Relaxed structures: Nb2WVO8

Films of Nb2WVO8 with (010) faces were cut to different thicknesses. Each has the bulk's composition, and bare surfaces. Indices refer to the conventional cell of the ordered crystal (Cmm2). On the tetragonal axes of the simpler crystal in which V and W aren't told apart, (010) is of the type {110}. The in-plane lattice was held at the bulk's, and all atoms relaxed.

The (010) surface of Nb2WVO8 (Cmm2), 3.4 Å film, spin-polarized, not the ground state, relaxed in PBEsol:
12
Lattice="6.7289 0 0 0 5.7797 0 0 0 16.012" pbc="T T F"
O 0 0.039 6.734
O 0 2.853 6.735
V 3.364 0.022 8.006
W 0 1.446 8.006
O 1.995 1.441 8.006
O 4.734 1.441 8.006
Nb 3.364 2.869 8.006
Nb 0 4.342 8.006
O 2.057 4.332 8.006
O 4.672 4.332 8.006
O 0 0.039 9.278
O 0 2.853 9.277

The (010) surface of Nb2WVO8 (Cmm2), 6.8 Å film, spin-polarized, not the ground state, relaxed in PBEsol:
24
Lattice="6.7289 0 0 0 5.7797 0 0 0 19.4219" pbc="T T F"
O 0 0.056 6.306
O 0 2.855 6.606
W 0 1.321 7.726
Nb 0 4.462 7.69
O 1.994 1.447 7.924
O 4.735 1.447 7.924
O 2.047 4.328 7.906
O 4.682 4.328 7.906
V 3.364 0.003 8.305
Nb 3.364 2.878 8.353
O 0 2.851 9.22
O 0 0.031 9.275
O 3.364 0.031 10.147
O 3.364 2.851 10.202
V 0 0.003 11.117
Nb 0 2.878 11.069
O 1.37 1.447 11.498
O 5.358 1.447 11.498
O 1.318 4.328 11.516
O 5.411 4.328 11.516
W 3.364 1.321 11.696
Nb 3.364 4.462 11.732
O 3.364 2.855 12.816
O 3.364 0.056 13.116

The (010) surface of Nb2WVO8 (Cmm2), 10.2 Å film, spin-polarized, not the ground state, relaxed in PBEsol:
36
Lattice="6.7289 0 0 0 5.7797 0 0 0 22.8318" pbc="T T F"
O 0 0.003 6.642
O 0 2.889 6.66
W 0 1.445 7.805
O 2.042 4.315 7.835
O 4.686 4.315 7.835
O 1.99 1.453 7.854
O 4.739 1.453 7.854
Nb 0 4.364 8.011
V 3.364 0.017 8.051
Nb 3.364 2.872 8.213
O 0 0.087 9.329
O 0 2.82 9.336
O 3.364 0.012 9.873
O 3.364 2.83 10.065
V 0 0.053 11.416
W 3.364 1.234 11.416
O 1.439 1.485 11.416
O 5.29 1.485 11.416
Nb 0 2.831 11.416
O 1.337 4.344 11.416
O 5.392 4.344 11.416
Nb 3.364 4.5 11.416
O 3.364 2.83 12.766
O 3.364 0.012 12.958
O 0 0.087 13.502
O 0 2.82 13.496
Nb 3.364 2.872 14.619
V 3.364 0.017 14.781
Nb 0 4.364 14.821
W 0 1.445 15.027
O 1.99 1.453 14.978
O 4.739 1.453 14.978
O 2.042 4.315 14.997
O 4.686 4.315 14.997
O 0 0.003 16.19
O 0 2.889 16.172
